Fe5Ni (P-6m2)

Fe5Ni was derived from Ru5Ni (P-6m2; itself made from Ru by substitution) by replacing Ru by Fe.

Structure relaxed by PBE in the program VASP. Also run on that structure: r2SCAN (VASP) and PBEsol (GPAW). Relaxed separately: the machine-learned potential MACE-MPA-0.

Computing times, on virtual CPUs of a shared server
Method | k-points | One run
PBE (VASP) | 15×15×3 | not given
PBEsol (GPAW) | 15×15×3 | 9.8 min on 2 CPUs
r2SCAN (VASP) | 15×15×3 | not given
MACE-MPA-0 | n/a | under 1 s on 1 CPU
One run is the wall time to compute the 6-atom cell from scratch, at fixed geometry with those k-points, plus any analysis of its bands, orbitals and charges, which differs between methods.

The density of states is a broadened average over interpolated bands, and can be 20% or more from the value at the Fermi level itself. Bulk Fe5Ni was computed with parallel spins. At its relaxed geometry under PBE, the lower of two antiparallel starts ends about 15 meV per magnetic atom lower, so the moment, gap and stability given are not the ground state's.

The crystal is hexagonal (P-6m2). Its primitive cell in extended XYZ format, in Å:
6
Lattice="2.4679 0 0 -1.2339 2.1373 0 0 0 11.9331" pbc="T T T"
Ni 1.234 0.712 0
Fe 0 1.425 9.869
Fe 0 1.425 2.065
Fe 1.234 0.712 4.009
Fe 0 1.425 5.967
Fe 1.234 0.712 7.924

Property | Method and value
Formation energy (eV/atom) | MACE-MPA-0 gives 0.107
Spin moment per atom (μB) | r2SCAN gives 2.30, PBEsol gives 0.37
Volume per atom (Å³) | MACE-MPA-0 gives 11.51
Bulk modulus (GPa) | MACE-MPA-0 gives 53
Density of states at E_F (states/eV per atom) | r2SCAN gives 0.99, PBEsol gives 1.37

Local-orbital PBE in the program CP2K has no result, as it didn't converge within the allowed steps. All-electron revPBE in the program FLEUR has no result, as it didn't converge within the allowed steps.

At 0 K, MACE-MPA-0 finds no imaginary vibration at the zone centre. In PBE it is unstable against its elements.